Tetragonal Nb3VCr2Co2 from first principles

Nb3VCr2Co2 was modelled from V2CrCo (P4/mmm) by replacing 75% of the V by Nb in an ordered pattern.

Method
We optimised the atoms and lattice with plane-wave r2SCAN in our DFT code, keeping the symmetry. We then ran LDA (VASP) on the result. For comparison we relaxed it with PBEsol (our DFT code) and the machine-learned potential PET-OMat-S.

Computing times, on virtual CPUs of a shared AMD EPYC server
Method | k-points | One run
r2SCAN (our DFT code) | 9×9×9 | 90 s on 1 CPU
PBEsol (our DFT code) | 9×9×9 | 61 s on 1 CPU
LDA (VASP) | 9×9×9 | not given
r2SCAN+rVV10 (our DFT code) | 9×9×9 | 54 s on 1 CPU
PET-OMat-S | n/a | under 1 s on 1 CPU
One run is the wall time to compute the 8-atom cell from scratch, at fixed geometry with those k-points, plus any analysis of its bands, orbitals and charges, which differs between methods.

The properties listed below are for a state with no moment on Co or Cr. The density of states is a broadened average over interpolated bands, and can be 20% or more from the value at the Fermi level itself. A review of the runs doubts the formation energy, bulk modulus, shear modulus, volume per atom and density of states from r2SCAN (our DFT code) and r2SCAN+rVV10 (our DFT code), as a missing or small moment may come from starting with too little spin, or none.

Structure
{"space_group": "I4mm (No. 107)", "abc_angstrom": [4.3, 4.3, 11.903], "angles": [90, 90, 90], "sites": [["Nb", "2a", 0, 0, 0.1211], ["Nb", "2a", 0, 0, 0.6277], ["Nb", "2a", 0, 0, 0.3736], ["V", "2a", 0, 0, 0.8807], ["Cr", "4b", 0, 0.5, 0.496], ["Co", "4b", 0, 0.5, 0.2525]]}

Stability
At 0 K, PBEsol finds no imaginary vibration at the zone centre. In r2SCAN it is unstable against its elements.

Properties
Property | r2SCAN | PBEsol | PET-OMat-S | LDA
Formation energy (eV/atom) | 0.095 | −0.026 | −0.010 | n/a
Volume per atom (Å³) | 13.76 | 13.48 | 14.09 | n/a
Bulk modulus (GPa) | 220 | 227 | 192 | n/a
Density of states within 0.4 eV of E_F (states/eV per atom) | 0.96 | 1.04 | n/a | 1.07
Shear modulus (GPa) | 58 | 56 | 56 | n/a
Debye temperature from elasticity (K) | 370 | 364 | 364 | n/a

It has no band gap in r2SCAN.